Crystal record: CdSnSTe (P21/m)

This crystal was built from PbSnSTe (P21/m; itself made from PbS by substitution) by replacing Pb by Cd.

We optimised the atoms and lattice with plane-wave PBEsol in GPAW, keeping the symmetry. For comparison we relaxed it with the machine-learned potential PET-OMAD-S and r2SCAN (VASP).

Computing times, on virtual CPUs of a shared Intel Xeon server
Method | k-points | One run
PBEsol (GPAW) | 5×9×5 | 2.7 min on 4 CPUs
r2SCAN (VASP) | 5×9×5 | not given
rMS-RPBEl (VASP) | 5×9×5 | not given
PET-OMAD-S | n/a | under 1 s on 1 CPU
One run is the wall time to compute the 8-atom cell from scratch, at fixed geometry with those k-points, plus any analysis of its bands, orbitals and charges, which differs between methods.

The formation energy's elemental references include the S8 molecule.

The crystal is monoclinic (P21/m). Its primitive cell in POSCAR format:
CdSnSTe
1.0
7.2024 0 -0.0081
0 4.1625 0
-2.4082 0 6.7125
S Sn Te Cd
2 2 2 2
Direct
0.2758 0.75 0.5067
0.7242 0.25 0.4933
0.988 0.75 0.7306
0.012 0.25 0.2694
0.7372 0.75 0.9988
0.2628 0.25 0.0012
0.5124 0.75 0.2871
0.4876 0.25 0.7129

Cd has 3 S at 2.68 to 2.70 and 3 Te at 3.02 to 3.04 Å; Sn has 3 S at 2.94 to 3.01 and 3 Te at 3.04 to 3.06 Å.

At 0 K, PET-OMAD-S finds no imaginary vibration in a supercell of 16 atoms.

Formation energy (eV/atom): PBEsol gives −0.353, PET-OMAD-S gives −0.369, r2SCAN gives −0.403
Volume per atom (Å³): PBEsol gives 25.14, PET-OMAD-S gives 25.19, r2SCAN gives 26.50
Bulk modulus (GPa): PET-OMAD-S gives 53

It has no band gap in PBEsol.